Relaxed structures: ZrSHCl

Sheets with different numbers of (0001) layers were taken from layered ZrSHCl, stacked as in the bulk. Indices refer to the conventional cell of the ordered crystal (R3m). Each sheet stands free in vacuum, and its atoms and in-plane lattice relaxed.

A sheet of ZrSHCl (R3m), 1 layer, relaxed in HSE06+D3 (VASP):
4
Lattice="3.4876 0 0 -1.7438 3.0203 0 0 0 16.3879" pbc="T T F"
Cl 0 0 6.499
H 0 2.014 8.188
Zr 1.744 1.007 8.304
S 0 0 9.874

A sheet of ZrSHCl (R3m), 1 layer, relaxed in rev-vdW-DF2 (VASP):
4
Lattice="3.4945 0 0 -1.7473 3.0263 0 0 0 16.3879" pbc="T T F"
Cl 0 0 6.486
H 0 2.018 8.19
Zr 1.747 1.009 8.297
S 0 0 9.892

A sheet of ZrSHCl (R3m), 1 layer, relaxed in r2SCAN+D3(BJ) (VASP):
4
Lattice="3.4991 0 0 -1.7495 3.0303 0 0 0 16.3879" pbc="T T F"
Cl 0 0 6.49
H 0 2.02 8.188
Zr 1.75 1.01 8.304
S 0 0 9.883

A sheet of ZrSHCl (R3m), 2 layers, relaxed in HSE06+D3 (VASP):
8
Lattice="3.4855 0 0 -1.7428 3.0185 0 0 0 22.7526" pbc="T T F"
Cl 0 0 6.365
H 0 2.012 8.055
Zr 1.743 1.006 8.169
S 0 0 9.738
Cl 1.743 1.006 13.002
H 0 0 14.686
Zr 0 2.012 14.802
S 1.743 1.006 16.373

A sheet of ZrSHCl (R3m), 2 layers, relaxed in rev-vdW-DF2 (VASP):
8
Lattice="3.4949 0 0 -1.7474 3.0266 0 0 0 22.7526" pbc="T T F"
Cl 0 0 6.446
H 0 2.018 8.15
Zr 1.747 1.009 8.256
S 0 0 9.851
Cl 1.747 1.009 12.893
H 0 0 14.594
Zr 0 2.018 14.703
S 1.747 1.009 16.297

A sheet of ZrSHCl (R3m), 2 layers, relaxed in r2SCAN+D3(BJ) (VASP):
8
Lattice="3.4974 0 0 -1.7487 3.0288 0 0 0 22.7526" pbc="T T F"
Cl 0 0 6.442
H 0 2.019 8.142
Zr 1.749 1.01 8.256
S 0 0 9.834
Cl 1.749 1.01 12.905
H 0 0 14.599
Zr 0 2.019 14.715
S 1.749 1.01 16.295
